Relaxed structures: CdAl2O4

In CdAl2O4, a fraction x of the Al atoms was replaced by In. Every composition used one cell of 14 atoms with 4 of these sites, and the atoms and the lattice relaxed.

CdAl2O4 (Fd-3m), relaxed in mBEEF (VASP):
{"group": "Fd-3m", "origin": 2, "cell": {"a": 8.39}, "sites": [["Al", "16d", 0, 0, 0.5], ["Cd", "8a", 0.125, 0.125, 0.125], ["O", "32e", 0.0205, 0.0205, 0.7295]]}

CdAlInO4 (Imma), relaxed in r2SCAN+D3(BJ) (our DFT code):
{"group": "Imma", "cell": {"a": 5.977, "b": 6.342, "c": 8.844}, "sites": [["Al", "4d", 0.25, 0.25, 0.75], ["Cd", "4e", 0, 0.25, 0.3681], ["In", "4a", 0, 0, 0], ["O", "8h", 0, 0.0477, 0.7555], ["O", "8i", 0.236, 0.25, 0.9664]]}

CdAlInO4 (Imma), relaxed in mBEEF (VASP):
{"group": "Imma", "cell": {"a": 6.042, "b": 6.377, "c": 8.889}, "sites": [["Al", "4d", 0.25, 0.25, 0.75], ["Cd", "4e", 0, 0.25, 0.3706], ["In", "4a", 0, 0, 0], ["O", "8h", 0, 0.0483, 0.7555], ["O", "8i", 0.2342, 0.25, 0.9653]]}

CdAlInO4 (Imma), relaxed in LDA (CP2K):
{"group": "Imma", "cell": {"a": 5.952, "b": 6.322, "c": 8.815}, "sites": [["Al", "4d", 0.25, 0.25, 0.75], ["Cd", "4e", 0, 0.25, 0.3673], ["In", "4a", 0, 0, 0], ["O", "8h", 0, 0.0485, 0.7552], ["O", "8i", 0.2367, 0.25, 0.966]]}

CdIn2O4 (Fd-3m), relaxed in mBEEF (VASP):
{"group": "Fd-3m", "origin": 2, "cell": {"a": 9.25}, "sites": [["Cd", "8a", 0.125, 0.125, 0.125], ["In", "16d", 0, 0, 0.5], ["O", "32e", 0.0135, 0.0135, 0.7365]]}
